Computed properties of NbZrS2Te2 (P2/m)

This crystal was derived from HfZrS2Te2 (P2/m; itself made from HfS2 by substitution) by replacing Hf by Nb.

Method
VASP relaxed the cell in r2SCAN+D3(BJ), with PBE PAW potentials (S, Zr_sv, Nb_sv, Te), a 450 eV cutoff, Gaussian smearing of 0.1 eV. A copy was also relaxed with rev-vdW-DF2 (VASP).

Computing times, on virtual CPUs of a shared Intel Xeon server
Method | k-points | One run
r2SCAN+D3(BJ) (VASP) | 6×10×6 | not given
r2SCAN+D3(BJ) (GPAW) | 6×10×6 | 3.4 min on 8 CPUs
rev-vdW-DF2 (VASP) | 6×10×6 | not given
r2SCAN+rVV10 (VASP) | 6×10×6 | not given
One run is the wall time to compute the 6-atom cell from scratch, at fixed geometry with those k-points, plus any analysis of its bands, orbitals and charges, which differs between methods.

The formation energy's elemental references include the S8 molecule. The density of states is a broadened average over interpolated bands, and can be 20% or more from the value at the Fermi level itself.

Structure
{"space_group": "P2/m (No. 10)", "abc_angstrom": [6.313, 3.612, 6.517], "angles": [90, 95.8, 90], "sites": [["S", "2n", 0.6983, 0.5, 0.2184], ["Zr", "1d", 0.5, 0, 0], ["Te", "2m", 0.1894, 0, 0.2956], ["Nb", "1b", 0, 0.5, 0]]}

Properties
Property | r2SCAN+D3(BJ) | rev-vdW-DF2
Formation energy (eV/atom) | −1.145 | −1.043
Volume per atom (Å³) | 24.64 | 24.12
Density of states at E_F (states/eV per atom) | 0.52 | 0.53

It has no band gap in r2SCAN+D3(BJ), and the states at the Fermi level are mainly Nb d and Zr d.